Crystal record: H4SnP2F2 (C2/m)

H4SnP2F2 was derived from H4SnN2F2 (C2/m) by replacing N by P.

Method
We optimised the atoms and lattice with plane-wave r2SCAN+D3(BJ) in our DFT code, keeping the symmetry. For comparison we relaxed it with the hybrid HSE06+D3(BJ) (our DFT code) and rVV10 (our DFT code).

Computing times, on virtual CPUs of a shared AMD EPYC server
Method | k-points | One run
r2SCAN+D3(BJ) (our DFT code) | 10×10×7 | 1.8 min on 1 CPU
r2SCAN+D3(BJ) (VASP) | 10×10×7 | not given
rVV10 (our DFT code) | 10×10×7 | 72 s on 1 CPU
RS-DDH (our DFT code) | 6×6×4 | 59 s on 2 CPUs
HSE06+D3(BJ) (our DFT code) | 5×5×3 | 42 s on 1 CPU
RPA@r2SCAN (VASP) | n/a | not given
One run is the wall time to compute the 9-atom cell from scratch, at fixed geometry with those k-points, plus any analysis of its bands, orbitals and charges, which differs between methods. One run of RS-DDH (our DFT code) leaves out the run for its permittivity. Semilocal runs correct the energies, forces and stresses of HSE06+D3(BJ) (our DFT code) for a coarse k-mesh, and a single run's time leaves them out. The RPA's time for a cell covers about twenty starts of its program, on the primitive cell and several k-meshes, which count as one run.

The formation energy's elemental references include orthorhombic P. HSE06+D3(BJ) (our DFT code): In tests on layered crystals, this functional made a layer's own lattice about 1% too small, and put the layers about 3% too close. The HSE06+D3(BJ) k-mesh is coarse, which can put its gap about 0.05 eV off.

Structure
data_H4SnP2F2
_symmetry_space_group_name_H-M 'C2/m'
_symmetry_Int_Tables_number 12
_cell_length_a 12.281
_cell_length_b 3.999
_cell_length_c 5.429
_cell_angle_alpha 90
_cell_angle_beta 105.61
_cell_angle_gamma 90
loop_
_atom_site_label
_atom_site_fract_x
_atom_site_fract_y
_atom_site_fract_z
H1 0.7293 0 0.2437
H2 0.3742 0 0.4804
P1 0.6159 0 0.2557
F1 0.104 0 0.77
Sn1 0 0 0

Properties
Property | r2SCAN+D3(BJ) | HSE06+D3(BJ) | rVV10
Band gap (eV) | 1.61 | 2.14 | 0.76
Formation energy (eV/atom) | −0.712 | −0.665 | −0.672
Volume per atom (Å³) | 14.26 | 14.13 | 14.57
Harmonic-mean electron mass (m_e) | 0.295 | 0.293 | 0.251
Harmonic-mean hole mass (m_e) | 0.47 | 0.45 | 0.46
Highest TO phonon at Γ (cm⁻¹) | 2489 | 2521 | 2400

In r2SCAN+D3(BJ) the gap is indirect; the valence edge is mainly P p. The hybrid RS-DDH in our DFT code disagrees on the band gap, giving 2.77 eV.

Stability
At 0 K, r2SCAN+D3(BJ) finds no imaginary vibration at the zone centre, though rVV10 finds it unstable against strain. The RPA's numerical error is about 5 meV per atom in a crystal with a clear gap and 15 in one without, or at times three times that, so it doesn't resolve smaller differences. In RPA@r2SCAN (VASP), at the r2SCAN+D3(BJ) geometry, this crystal's formation energy from the elements is −0.653 eV/atom.